Relaxed structures: CsCdVCl6

One point defect at a time was put into CsCdVCl6: Cl interstitial; H interstitial; Xe interstitial. The perfect cell has 27 atoms. Its lattice was held, and the atoms relaxed.

CsCdVCl6 (P312), spin-polarized, relaxed in r2SCAN:
{"group": "P312", "cell": {"a": 6.573, "c": 7.787}, "sites": [["Cd", "1d", "1/3", "2/3", 0.5], ["Cl", "6l", 0.3827, 0.0276, 0.3201], ["Cs", "1a", 0, 0, 0], ["V", "1f", "2/3", "1/3", 0.5]]}

CsCdVCl6 (P312), spin-polarized, relaxed in PBEsol:
{"group": "P312", "cell": {"a": 6.531, "c": 7.615}, "sites": [["Cd", "1d", "1/3", "2/3", 0.5], ["Cl", "6l", 0.3845, 0.0294, 0.3186], ["Cs", "1a", 0, 0, 0], ["V", "1f", "2/3", "1/3", 0.5]]}

CsCdVCl6 (P312), spin-polarized, relaxed in r2SCAN+D3(BJ):
{"group": "P312", "cell": {"a": 6.53, "c": 7.704}, "sites": [["Cd", "1d", "1/3", "2/3", 0.5], ["Cl", "6l", 0.3812, 0.0273, 0.3181], ["Cs", "1a", 0, 0, 0], ["V", "1f", "2/3", "1/3", 0.5]]}

A neutral Cl interstitial in CsCdVCl6 (P312), 27-atom cell, spin-polarized, relaxed in r2SCAN:
28
Lattice="6.5727 0 7.7875 -3.2863 5.6921 7.7875 -3.2863 -5.6921 7.7875" pbc="T T T"
Cl -1.231 -1.738 3.194
Cl 3.992 0.073 5.292
Cl -2.055 0.805 5.409
Cl -1.998 -3.761 5.628
Cs 0.173 0.086 8.019
Cl 5.052 1.924 9.952
Cl 1.904 3.211 10.008
Cl -1.697 2.257 10.137
Cl -1.082 -2.3 10.176
Cd -3.587 -1.536 10.422
Cl 1.774 -3.732 10.507
Cl 2.364 -0.039 10.859
V 3.277 2.027 11.59
V -0.116 -3.913 11.68
Cd -0.116 3.64 11.679
V -3.511 2.032 11.774
Cl -2.602 -0.034 12.506
Cl -2.007 -3.747 12.854
Cd 3.347 -1.537 12.941
Cl 0.841 -2.302 13.19
Cl 1.461 2.256 13.224
Cl -2.135 3.216 13.352
Cs -0.411 0.088 15.346
Cl 3.164 -1.18 15.577
Cs 3.17 5.065 15.575
Cl 1.817 0.807 17.957
Cl -4.215 0.075 18.06
Cl 0.997 -1.742 20.169

A neutral H interstitial in CsCdVCl6 (P312), 27-atom cell, spin-polarized, relaxed in r2SCAN:
28
Lattice="6.5727 0 7.7875 -3.2863 5.6921 7.7875 -3.2863 -5.6921 7.7875" pbc="T T T"
Cl -1.933 -3.602 5.145
Cl -1.772 3.373 5.323
H 0.12 2.348 5.423
Cl 1.32 1.868 5.717
Cs -0.139 -0.378 7.919
Cl -1.296 2.17 10.143
Cl 1.88 -3.518 10.159
Cl 2.292 0.25 10.306
Cl -1.3 -2.25 10.361
Cl 2.376 3.689 10.39
Cd -3.629 -1.548 11.108
V -3.253 2.078 11.501
Cd 3.211 -1.831 11.62
V 0.019 -3.783 11.675
V 3.358 1.893 11.689
Cd 0.105 3.821 11.691
Cl -2.516 0.177 12.755
Cl 0.906 -5.48 13.121
Cl 1.005 -2.094 13.075
Cl 4.213 0.123 13.056
Cl -2.117 3.509 13.071
Cl 1.51 2.189 13.206
Cs -6.413 -0.038 15.444
Cs -0.311 0.123 15.407
Cl 2.351 0.497 17.621
Cl 1.936 -3.699 17.921
Cl 2.222 3.779 18.038
Cl -4.146 0.131 18.085

A neutral H interstitial in CsCdVCl6 (P312), 27-atom cell, spin-polarized, relaxed in PBEsol:
28
Lattice="6.5306 0 7.6146 -3.2653 5.6557 7.6146 -3.2653 -5.6557 7.6146" pbc="T T T"
Cl -1.913 -3.598 5.068
Cl -1.687 3.305 5.208
H 0.062 2.41 5.256
Cl 1.296 1.861 5.514
Cs -0.075 -0.31 7.738
Cl -1.295 2.167 9.9
Cl 1.834 -3.532 9.988
Cl -1.271 -2.278 10.047
Cl 2.292 0.261 10.115
Cd -3.579 -1.538 10.778
V -3.238 2.055 11.255
V -0.031 -3.752 11.428
Cd 3.197 -1.838 11.402
V 3.365 1.883 11.448
Cd 0.107 3.775 11.434
Cl -2.498 0.145 12.449
Cl 0.943 -2.083 12.781
Cl 4.181 0.126 12.8
Cl -2.092 3.436 12.814
Cl 0.832 -5.42 12.859
Cl 1.559 2.216 12.965
Cs -6.387 -0.082 15.088
Cs -0.319 0.158 15.054
Cl 2.322 0.525 17.211
Cl 1.915 -3.684 17.496
Cl -4.119 0.132 17.683
Cl 2.207 3.759 17.657
Cl -0.874 -1.988 17.798

A neutral H interstitial in CsCdVCl6 (P312), 27-atom cell, spin-polarized, relaxed in r2SCAN+D3(BJ):
28
Lattice="6.5305 0 7.7038 -3.2652 5.6556 7.7038 -3.2652 -5.6556 7.7038" pbc="T T T"
Cl -1.738 3.354 5.285
H 0.108 2.394 5.403
Cl 1.316 1.912 5.694
Cs -0.121 -0.372 7.824
Cl -1.268 2.173 9.992
Cl 1.86 -3.515 10.051
Cl -1.291 -2.251 10.221
Cl 2.243 0.257 10.203
Cd -3.625 -1.546 10.94
V -3.227 2.053 11.339
Cd 3.191 -1.82 11.485
V 0.006 -3.753 11.574
V 3.341 1.877 11.584
Cd 0.111 3.788 11.592
Cl -2.475 0.155 12.576
Cl -5.193 2.031 12.761
Cl 4.198 0.107 12.938
Cl -2.112 3.465 12.942
Cl 0.883 -5.438 13.031
Cl 1.002 -2.065 12.954
Cl 1.508 2.176 13.117
Cs -0.357 0.113 15.238
Cs -6.343 -0.035 15.272
Cl 2.352 0.492 17.351
Cl 1.921 -3.709 17.714
Cl 2.204 3.766 17.814
Cl -4.14 0.123 17.916
Cl -0.883 -1.961 18.007

A neutral Xe interstitial in CsCdVCl6 (P312), 27-atom cell, spin-polarized, relaxed in r2SCAN:
28
Lattice="6.5727 0 7.7875 -3.2863 5.6921 7.7875 -3.2863 -5.6921 7.7875" pbc="T T T"
Cl 4.147 0.132 5.287
Cl -2.211 3.538 5.28
Xe -2.992 -2.066 7.781
Cs 0.142 0.111 7.794
Cl 1.938 -3.644 10.213
Cl 2.166 3.484 10.244
Cl -0.872 -5.471 10.256
Cl -4.051 0.13 10.25
Cl 2.405 0.149 10.282
Cl -1.325 2.038 10.275
Cl 5.219 1.975 10.327
Cl -0.918 -1.989 10.49
Cd 3.309 -1.904 11.618
V 0.025 -3.768 11.679
Cd -3.268 -1.911 11.732
V -3.295 1.865 11.671
V 3.285 1.9 11.675
Cd -0.037 3.818 11.675
Cl -5.308 1.792 12.859
Cl 4.187 0.188 13.023
Cl -1.922 -3.68 13.094
Cl 1.15 -2.246 13.1
Cl -2.446 0.146 13.137
Cl 1.353 2.077 13.106
Cl -2.269 3.494 13.094
Cs -0.004 0.004 15.569
Cs 3.263 5.516 15.556
Cl 2.227 3.508 18.043

A neutral Xe interstitial in CsCdVCl6 (P312), 27-atom cell, spin-polarized, relaxed in PBEsol:
28
Lattice="6.5306 0 7.6146 -3.2653 5.6557 7.6146 -3.2653 -5.6557 7.6146" pbc="T T T"
Cl 4.128 0.145 5.185
Cl -2.212 3.517 5.161
Xe -2.986 -2.044 7.608
Cs 0.128 0.091 7.609
Cl -0.873 -5.434 10.04
Cl 1.92 -3.651 10.007
Cl -4.041 0.136 10.01
Cl -1.325 2.012 10.032
Cl 2.163 3.461 10.008
Cl 2.381 0.16 10.056
Cl 5.173 1.962 10.088
Cl -0.905 -2.002 10.245
V 0.034 -3.753 11.433
Cd 3.29 -1.888 11.369
V -3.262 1.849 11.398
V 3.254 1.893 11.416
Cd -0.03 3.79 11.416
Cd -3.249 -1.902 11.462
Cl -5.248 1.788 12.586
Cl 4.154 0.197 12.743
Cl -1.89 -3.64 12.827
Cl 1.129 -2.221 12.822
Cl -2.407 0.165 12.825
Cl 1.351 2.054 12.824
Cl -2.259 3.476 12.791
Cs -0.004 0.004 15.223
Cs 3.252 5.502 15.222
Cl 2.209 3.46 17.619

A neutral Xe interstitial in CsCdVCl6 (P312), 27-atom cell, spin-polarized, relaxed in r2SCAN+D3(BJ):
28
Lattice="6.5305 0 7.7038 -3.2652 5.6556 7.7038 -3.2652 -5.6556 7.7038" pbc="T T T"
Cl -2.203 3.53 5.223
Cl 4.087 0.122 5.261
Xe -2.714 -2.202 7.698
Cs 0.159 0.161 7.711
Cl -3.956 0.094 10.041
Cl -0.917 -5.374 10.143
Cl 1.913 -3.619 10.089
Cl -1.325 2.058 10.134
Cl 2.123 3.478 10.118
Cl 2.373 0.146 10.172
Cl 5.172 1.969 10.185
Cl -0.834 -1.855 10.483
Cd 3.285 -1.89 11.513
V -3.293 1.831 11.521
V 3.245 1.899 11.549
Cd -0.082 3.82 11.549
V 0.035 -3.716 11.577
Cd -3.249 -1.897 11.586
Cl -5.34 1.653 12.616
Cl 4.147 0.195 12.914
Cl -1.913 -3.621 12.985
Cl -2.438 0.155 13.01
Cl 1.317 2.081 12.981
Cl -2.333 3.484 12.956
Cl 1.208 -2.274 13.057
Cs 0.019 -0.009 15.401
Cs 3.207 5.44 15.387
Cl 2.181 3.47 17.818
